Relaxed structures: AuInTe4

In AuInTe4, every Te atom was replaced by S or Se. Each began in the structure of AuInTe4, and the atoms and the lattice relaxed within its symmetry.

AuInTe4 (C2/m), relaxed in MS-B86bl (VASP):
{"group": "C2/m", "cell": {"a": 12.975, "b": 4.236, "c": 7.334, "beta": 122.22}, "sites": [["Au", "2a", 0, 0, 0], ["In", "2d", 0, 0.5, 0.5], ["Te", "4i", 0.1336, 0, 0.4289], ["Te", "4i", 0.159, 0.5, 0.9834]]}

AuInTe4 (C2/m), relaxed in HSEsol+SOC (our DFT code):
{"group": "C2/m", "cell": {"a": 12.98, "b": 4.183, "c": 7.291, "beta": 121.77}, "sites": [["Au", "2a", 0, 0, 0], ["In", "2d", 0, 0.5, 0.5], ["Te", "4i", 0.1293, 0, 0.4233], ["Te", "4i", 0.1617, 0.5, 0.9793]]}

AuInS4 (C2/m), unstable to distortion according to a learned potential, relaxed in r2SCAN (our DFT code):
{"group": "C2/m", "cell": {"a": 12.094, "b": 3.672, "c": 6.768, "beta": 121.26}, "sites": [["Au", "2a", 0, 0, 0], ["In", "2d", 0, 0.5, 0.5], ["S", "4i", 0.1104, 0, 0.3993], ["S", "4i", 0.1892, 0.5, 0.9787]]}

AuInS4 (C2/m), unstable to distortion according to a learned potential, relaxed in HSEsol+SOC (our DFT code):
{"group": "C2/m", "cell": {"a": 11.724, "b": 3.636, "c": 6.674, "beta": 121.09}, "sites": [["Au", "2a", 0, 0, 0], ["In", "2d", 0, 0.5, 0.5], ["S", "4i", 0.1134, 0, 0.4007], ["S", "4i", 0.1878, 0.5, 0.9784]]}

AuInSe4 (C2/m), relaxed in MS-B86bl (VASP):
{"group": "C2/m", "cell": {"a": 12.491, "b": 3.9, "c": 7.095, "beta": 120.0}, "sites": [["Au", "2a", 0, 0, 0], ["In", "2d", 0, 0.5, 0.5], ["Se", "4i", 0.1127, 0, 0.3954], ["Se", "4i", 0.1769, 0.5, 0.9719]]}

AuInSe4 (C2/m), relaxed in r2SCAN (our DFT code):
{"group": "C2/m", "cell": {"a": 12.451, "b": 3.914, "c": 7.028, "beta": 120.83}, "sites": [["Au", "2a", 0, 0, 0], ["In", "2d", 0, 0.5, 0.5], ["Se", "4i", 0.116, 0, 0.4043], ["Se", "4i", 0.1781, 0.5, 0.9749]]}

AuInSe4 (C2/m), relaxed in HSEsol+SOC (our DFT code):
{"group": "C2/m", "cell": {"a": 12.31, "b": 3.827, "c": 6.96, "beta": 120.85}, "sites": [["Au", "2a", 0, 0, 0], ["In", "2d", 0, 0.5, 0.5], ["Se", "4i", 0.1169, 0, 0.4041], ["Se", "4i", 0.1769, 0.5, 0.9748]]}

AuInSe4 (C2/m), relaxed in HSE06 (our DFT code) (doubtful: it relaxed to a cell whose proportions differ from the given one's by over 8%):
{"group": "C2/m", "cell": {"a": 12.934, "b": 3.815, "c": 7.142, "beta": 121.26}, "sites": [["Au", "2a", 0, 0, 0], ["In", "2d", 0, 0.5, 0.5], ["Se", "4i", 0.1092, 0, 0.3984], ["Se", "4i", 0.1807, 0.5, 0.9743]]}
